Relaxed structures: Cu3Ni

In Cu3Ni, every Ni atom was replaced by Mn, Co, Pd or Pt. Each began in the structure of Cu3Ni, and the atoms and the lattice relaxed within its symmetry.

Cu3Ni (R-3m), relaxed in r2SCAN:
{"group": "R-3m", "cell": {"a": 7.966, "c": 2.439}, "sites": [["Cu", "9d", 0, 0.5, 0.5], ["Ni", "3b", 0, 0, 0.5]]}

Cu3Ni (R-3m), relaxed in PBEsol:
{"group": "R-3m", "cell": {"a": 7.942, "c": 2.432}, "sites": [["Cu", "9d", 0, 0.5, 0.5], ["Ni", "3b", 0, 0, 0.5]]}

Cu3Ni (R-3m), relaxed in HSE06:
{"group": "R-3m", "cell": {"a": 8.052, "c": 2.472}, "sites": [["Cu", "9d", 0, 0.5, 0.5], ["Ni", "3b", 0, 0, 0.5]]}

Cu3Ni (R-3m), relaxed in HSE12s:
{"group": "R-3m", "cell": {"a": 8.058, "c": 2.487}, "sites": [["Cu", "9d", 0, 0.5, 0.5], ["Ni", "3b", 0, 0, 0.5]]}

Cu3Mn (R-3m), spin-polarized, not the ground state, unstable to distortion according to a learned potential, relaxed in PBEsol:
{"group": "R-3m", "cell": {"a": 8.12, "c": 2.479}, "sites": [["Cu", "9d", 0, 0.5, 0.5], ["Mn", "3b", 0, 0, 0.5]]}

Cu3Mn (R-3m), spin-polarized, not the ground state, unstable to distortion according to a learned potential, relaxed in HSE06:
{"group": "R-3m", "cell": {"a": 8.324, "c": 2.652}, "sites": [["Cu", "9d", 0, 0.5, 0.5], ["Mn", "3b", 0, 0, 0.5]]}

Cu3Mn (R-3m), spin-polarized, not the ground state, unstable to distortion according to a learned potential, relaxed in HSE12s:
{"group": "R-3m", "cell": {"a": 8.401, "c": 2.694}, "sites": [["Cu", "9d", 0, 0.5, 0.5], ["Mn", "3b", 0, 0, 0.5]]}

Cu3Co (R-3m), spin-polarized, relaxed in r2SCAN:
{"group": "R-3m", "cell": {"a": 8.049, "c": 2.458}, "sites": [["Co", "3b", 0, 0, 0.5], ["Cu", "9d", 0, 0.5, 0.5]]}

Cu3Co (R-3m), spin-polarized, relaxed in PBEsol:
{"group": "R-3m", "cell": {"a": 8.018, "c": 2.396}, "sites": [["Co", "3b", 0, 0, 0.5], ["Cu", "9d", 0, 0.5, 0.5]]}

Cu3Co (R-3m), spin-polarized, relaxed in HSE06:
{"group": "R-3m", "cell": {"a": 8.218, "c": 2.51}, "sites": [["Co", "3b", 0, 0, 0.5], ["Cu", "9d", 0, 0.5, 0.5]]}

Cu3Co (R-3m), spin-polarized, relaxed in HSE12s:
{"group": "R-3m", "cell": {"a": 8.272, "c": 2.533}, "sites": [["Co", "3b", 0, 0, 0.5], ["Cu", "9d", 0, 0.5, 0.5]]}

Cu3Pd (R-3m), unstable to distortion according to a learned potential, relaxed in r2SCAN:
{"group": "R-3m", "cell": {"a": 8.208, "c": 2.583}, "sites": [["Cu", "9d", 0, 0.5, 0.5], ["Pd", "3b", 0, 0, 0.5]]}

Cu3Pd (R-3m), unstable to distortion according to a learned potential, relaxed in PBEsol:
{"group": "R-3m", "cell": {"a": 8.171, "c": 2.568}, "sites": [["Cu", "9d", 0, 0.5, 0.5], ["Pd", "3b", 0, 0, 0.5]]}

Cu3Pd (R-3m), unstable to distortion according to a learned potential, relaxed in HSE06:
{"group": "R-3m", "cell": {"a": 8.275, "c": 2.631}, "sites": [["Cu", "9d", 0, 0.5, 0.5], ["Pd", "3b", 0, 0, 0.5]]}

Cu3Pd (R-3m), unstable to distortion according to a learned potential, relaxed in HSE12s:
{"group": "R-3m", "cell": {"a": 8.293, "c": 2.642}, "sites": [["Cu", "9d", 0, 0.5, 0.5], ["Pd", "3b", 0, 0, 0.5]]}

Cu3Pt (R-3m), unstable to distortion according to a learned potential, relaxed in r2SCAN:
{"group": "R-3m", "cell": {"a": 8.206, "c": 2.626}, "sites": [["Cu", "9d", 0, 0.5, 0.5], ["Pt", "3b", 0, 0, 0.5]]}

Cu3Pt (R-3m), unstable to distortion according to a learned potential, relaxed in PBEsol:
{"group": "R-3m", "cell": {"a": 8.177, "c": 2.607}, "sites": [["Cu", "9d", 0, 0.5, 0.5], ["Pt", "3b", 0, 0, 0.5]]}

Cu3Pt (R-3m), unstable to distortion according to a learned potential, relaxed in HSE06:
{"group": "R-3m", "cell": {"a": 8.269, "c": 2.654}, "sites": [["Cu", "9d", 0, 0.5, 0.5], ["Pt", "3b", 0, 0, 0.5]]}

Cu3Pt (R-3m), unstable to distortion according to a learned potential, relaxed in HSE12s:
{"group": "R-3m", "cell": {"a": 8.282, "c": 2.662}, "sites": [["Cu", "9d", 0, 0.5, 0.5], ["Pt", "3b", 0, 0, 0.5]]}

Cu3Pt (R-3m), held on the lattice of Cu3Ni, relaxed in r2SCAN:
{"group": "R-3m", "cell": {"a": 7.966, "c": 2.439}, "sites": [["Cu", "9d", 0, 0.5, 0.5], ["Pt", "3b", 0, 0, 0.5]]}

Cu3Pt (R-3m), held on the lattice of Cu3Ni, relaxed in PBEsol:
{"group": "R-3m", "cell": {"a": 7.942, "c": 2.432}, "sites": [["Cu", "9d", 0, 0.5, 0.5], ["Pt", "3b", 0, 0, 0.5]]}

Cu3Pt (R-3m), held on the lattice of Cu3Ni, relaxed in HSE06:
{"group": "R-3m", "cell": {"a": 8.052, "c": 2.472}, "sites": [["Cu", "9d", 0, 0.5, 0.5], ["Pt", "3b", 0, 0, 0.5]]}

Cu3Pt (R-3m), held on the lattice of Cu3Ni, relaxed in HSE12s:
{"group": "R-3m", "cell": {"a": 8.059, "c": 2.487}, "sites": [["Cu", "9d", 0, 0.5, 0.5], ["Pt", "3b", 0, 0, 0.5]]}
